Relaxed structures: AgCrTiS4

In AgCrTiS4, one Cr atom in 4 was replaced by Ni or Cd. All runs used one cell of 28 atoms, in which the atoms and the lattice relaxed.

AgCrTiS4 (P2/m), spin-polarized, relaxed in r2SCAN:
{"group": "P2/m", "cell": {"a": 5.982, "b": 3.485, "c": 12.712, "beta": 90.47}, "sites": [["Ag", "1a", 0, 0, 0], ["Ag", "1h", 0.5, 0.5, 0.5], ["Cr", "2m", 0.0124, 0, 0.7478], ["S", "2m", 0.3289, 0, 0.353], ["S", "2m", 0.3389, 0, 0.8643], ["S", "2n", 0.1581, 0.5, 0.1485], ["S", "2n", 0.1658, 0.5, 0.6386], ["Ti", "2n", 0.4792, 0.5, 0.7528]]}

AgCrTiS4 (P2/m), spin-polarized, relaxed in r2SCAN+rVV10:
{"group": "P2/m", "cell": {"a": 5.956, "b": 3.473, "c": 12.555, "beta": 90.83}, "sites": [["Ag", "1a", 0, 0, 0], ["Ag", "1h", 0.5, 0.5, 0.5], ["Cr", "2m", 0.0133, 0, 0.7478], ["S", "2m", 0.3291, 0, 0.354], ["S", "2m", 0.3416, 0, 0.8664], ["S", "2n", 0.1575, 0.5, 0.1476], ["S", "2n", 0.163, 0.5, 0.6366], ["Ti", "2n", 0.4779, 0.5, 0.7528]]}

Ni substituting for Cr in AgCrTiS4 (P2/m), 1 in 4, spin-polarized, relaxed in r2SCAN:
28
Lattice="-5.9609 3.4782 0 5.9609 3.4782 0 0.2177 -3.4782 -12.6481" pbc="T T T"
S -1.876 0 -10.948
S 4.091 0 -10.932
S 1.084 -1.741 -10.777
S 1.084 1.741 -10.777
Cr 0.05 0 -9.459
Ti -2.726 1.731 -9.525
Ti 3.235 1.747 -9.525
Cr 0.067 3.478 -9.448
S 2.078 0 -8.185
S 2.094 3.478 -8.16
S -0.867 1.742 -8.065
S 5.094 1.736 -8.065
Ag 3.106 1.641 -6.286
Ag -2.855 1.837 -6.286
S -4.867 1.74 -4.592
S 1.094 1.739 -4.592
S -1.877 0 -4.484
S -1.779 3.478 -4.379
Cr 0.161 0 -3.226
Ni 0.221 3.478 -3.188
Ti -3.052 1.724 -3.118
Ti 2.909 1.754 -3.118
S -0.858 1.744 -1.911
S -0.858 5.212 -1.911
S -3.892 3.478 -1.71
S 2.089 3.478 -1.693
Ag -0.026 3.478 -0.023
Ag 5.868 3.478 -0.041

Ni substituting for Cr in AgCrTiS4 (P2/m), 1 in 4, spin-polarized, relaxed in PBEsol:
28
Lattice="-5.8368 3.4098 0.0225 5.8368 3.4098 -0.0225 0.2611 -3.4098 -12.3023" pbc="T T T"
S -1.783 0 -10.705
S 4.059 0 -10.713
S 1.108 -1.708 -10.471
S 1.108 1.708 -10.471
Ti 3.285 1.713 -9.254
Cr 0.052 0 -9.194
Ti -2.552 1.697 -9.232
Cr 0.072 3.41 -9.186
S 2.069 0 -7.96
S 2.083 3.41 -7.928
S -0.741 1.708 -7.757
S 5.096 1.702 -7.78
Ag 3.048 1.61 -6.128
Ag -2.789 1.8 -6.106
S -4.839 1.701 -4.523
S 0.998 1.709 -4.545
S -1.836 0 -4.375
S -1.731 3.41 -4.24
Cr 0.191 0 -3.147
Ti 2.773 1.721 -3.064
Ni 0.289 3.41 -3.106
Ti -3.064 1.688 -3.042
S -0.83 1.726 -1.889
S -0.83 5.093 -1.889
S -3.829 3.41 -1.584
S 2.081 3.41 -1.573
Ag 5.747 3.41 -0.07
Ag -0.006 3.41 -0.02

Ni substituting for Cr in AgCrTiS4 (P2/m), 1 in 4, spin-polarized, relaxed in r2SCAN+rVV10:
28
Lattice="-5.9364 3.4645 0.0185 5.9364 3.4645 -0.0185 0.2562 -3.4645 -12.4939" pbc="T T T"
S -1.842 0 -10.837
S 4.101 0 -10.837
S 1.117 -1.735 -10.659
S 1.117 1.735 -10.659
Ti -2.669 1.724 -9.4
Ti 3.268 1.741 -9.419
Cr 0.08 0 -9.345
Cr 0.1 3.464 -9.33
S 2.103 0 -8.083
S 2.121 3.465 -8.051
S 5.122 1.73 -7.956
S -0.814 1.735 -7.937
Ag 3.111 1.637 -6.22
Ag -2.826 1.828 -6.202
S 1.078 1.734 -4.566
S -4.859 1.73 -4.547
S -1.866 0 -4.437
S -1.768 3.465 -4.326
Cr 0.167 0 -3.191
Ti -3.049 1.716 -3.069
Ti 2.888 1.748 -3.088
Ni 0.234 3.464 -3.149
S -0.853 1.737 -1.878
S -0.853 5.192 -1.878
S -3.867 3.465 -1.649
S 2.101 3.464 -1.645
Ag 5.847 3.465 -0.057
Ag -0.022 3.465 -0.024

Cd substituting for Cr in AgCrTiS4 (P2/m), 1 in 4, spin-polarized, relaxed in r2SCAN:
28
Lattice="-6.0863 3.5246 0.0217 6.0863 3.5246 -0.0217 0.2708 -3.5246 -12.6105" pbc="T T T"
Ag 6.262 0 -12.602
S -1.897 0 -10.912
S 4.193 0 -10.894
S 1.119 -1.767 -10.75
S 1.119 1.767 -10.75
Cr 0.064 0 -9.454
Ti -2.77 1.755 -9.506
Ti 3.317 1.769 -9.527
Cr 0.088 3.525 -9.416
S 2.139 0 -8.223
S 2.164 3.525 -8.161
S -0.876 1.76 -8.069
S 5.211 1.764 -8.091
Ag 3.23 1.705 -6.339
Ag -2.856 1.82 -6.317
S 1.24 1.605 -4.63
S -4.847 1.919 -4.608
S -1.915 0 -4.434
S -1.992 3.525 -4.434
Cd 0.264 3.525 -3.267
Cr 0.172 0 -3.198
Ti 3.018 1.775 -3.055
Ti -3.068 1.749 -3.033
S -0.928 1.66 -1.79
S -0.928 5.389 -1.79
S -3.973 3.525 -1.672
S 2.302 3.525 -1.58
Ag 0.024 3.525 -0.07

Cd substituting for Cr in AgCrTiS4 (P2/m), 1 in 4, spin-polarized, relaxed in PBEsol:
28
Lattice="-5.9647 3.4687 0.0563 5.9647 3.4687 -0.0563 0.3384 -3.4687 -12.2438" pbc="T T T"
Ag 6.24 0 -12.254
S -1.767 0 -10.654
S 4.198 0 -10.663
S 1.18 -1.737 -10.42
S 1.18 1.737 -10.42
Cr 0.102 0 -9.177
Ti -2.551 1.727 -9.194
Ti 3.414 1.742 -9.25
Cr 0.132 3.469 -9.137
S 2.171 0 -8
S 2.193 3.469 -7.922
S 5.256 1.739 -7.802
S -0.709 1.73 -7.746
Ag 3.195 1.686 -6.185
Ag -2.77 1.782 -6.129
S 1.148 1.547 -4.59
S -4.817 1.921 -4.533
S -1.883 0 -4.31
S -1.956 3.469 -4.304
Cd 0.296 3.469 -3.182
Cr 0.181 0 -3.1
Ti 2.876 1.737 -3.005
Ti -3.088 1.732 -2.949
S -0.937 1.623 -1.736
S -0.937 5.314 -1.736
S -3.92 3.469 -1.533
S 2.256 3.469 -1.473
Ag 0.017 3.469 -0.066

Cd substituting for Cr in AgCrTiS4 (P2/m), 1 in 4, spin-polarized, relaxed in r2SCAN+rVV10:
28
Lattice="-6.06 3.5117 0.0439 6.06 3.5117 -0.0439 0.3162 -3.5117 -12.4418" pbc="T T T"
Ag 6.299 0 -12.454
S -1.843 0 -10.79
S 4.222 0 -10.789
S 1.171 -1.76 -10.618
S 1.171 1.76 -10.618
Ti -2.691 1.749 -9.37
Ti 3.369 1.763 -9.414
Cr 0.112 0 -9.326
Cr 0.139 3.512 -9.284
S 2.184 0 -8.109
S 5.256 1.759 -7.972
S 2.208 3.512 -8.042
S -0.804 1.753 -7.928
Ag 3.241 1.701 -6.265
Ag -2.819 1.81 -6.221
S 1.209 1.596 -4.605
S -4.851 1.916 -4.561
S -1.916 0 -4.383
S -1.983 3.512 -4.368
Cr 0.161 0 -3.156
Cd 0.274 3.512 -3.223
Ti -3.08 1.745 -2.985
Ti 2.98 1.766 -3.029
S -0.939 1.657 -1.753
S -0.939 5.367 -1.753
S -3.96 3.512 -1.606
S 2.295 3.512 -1.534
Ag 0.02 3.512 -0.071
